Relaxed structures: In2S3

Films of In2S3 were cut with (010) or (100) faces. Each has the bulk's composition, and bare surfaces. The in-plane lattice was held at the bulk's, and all atoms relaxed.

In2S3 (P21/m), relaxed in PBEsol:
{"group": "P2_1/m", "cell": {"a": 6.378, "b": 3.892, "c": 9.434, "beta": 104.19}, "sites": [["In", "2e", 0.1775, 0.75, 0.1266], ["In", "2e", 0.2551, 0.75, 0.5223], ["S", "2e", 0.0551, 0.25, 0.3502], ["S", "2e", 0.2322, 0.25, 0.9695], ["S", "2e", 0.4927, 0.25, 0.6626]]}

The (010) surface of In2S3 (P21/m), 13.6 Å film, relaxed in PBEsol:
35
Lattice="9.4343 0.0002 0 -1.564 6.1835 0 0 0 24.676" pbc="T T F"
S 2.904 2.665 6.092
S -1.074 4.974 6.279
S 4.716 5.686 6.5
In 1.394 0.898 6.923
In 4.843 1.368 7.024
S 8.883 1.812 8.21
In 3.357 4.272 8.177
In 6.791 5.427 8.152
S 3.288 0.042 8.568
S 5.596 3.047 8.652
S 2.402 3.027 10.298
In 0.519 1.412 10.405
S -1.28 5.112 10.365
S 4.62 5.806 10.419
In 4.479 1.456 10.554
S 3.097 0.186 12.338
S 8.503 1.906 12.338
S 5.384 3.057 12.338
In 3.242 4.519 12.338
In 6.529 5.481 12.338
In 4.479 1.456 14.122
In 0.519 1.412 14.271
S -1.28 5.112 14.311
S 4.62 5.806 14.256
S 2.402 3.027 14.378
S 5.596 3.047 16.024
S 3.288 0.042 16.108
S 8.883 1.812 16.466
In 3.357 4.272 16.499
In 6.791 5.427 16.524
In 4.843 1.368 17.652
In 1.394 0.898 17.753
S 4.716 5.686 18.176
S -1.074 4.974 18.397
S 2.904 2.665 18.584

The (100) surface of In2S3 (P21/m), 12.4 Å film, relaxed in PBEsol:
20
Lattice="3.8919 0 0 0 9.4343 0 0 0 24.6857" pbc="T T F"
S 0.973 3.992 6.008
S 0.973 8.237 7.324
In 2.919 4.179 7.422
In 2.919 8.967 8.506
S 2.919 2.029 9.071
S 0.973 5.133 9.245
In 0.973 2.945 10.45
S 2.919 8.074 10.918
In 0.973 6.384 11.48
S 2.919 4.615 12.105
S 0.973 1.691 12.58
In 2.919 9.356 13.206
S 0.973 7.667 13.768
In 2.919 3.361 14.235
S 2.919 1.173 15.441
S 0.973 4.277 15.615
In 0.973 6.773 16.18
In 0.973 2.127 17.264
S 2.919 7.503 17.361
S 2.919 2.314 18.677
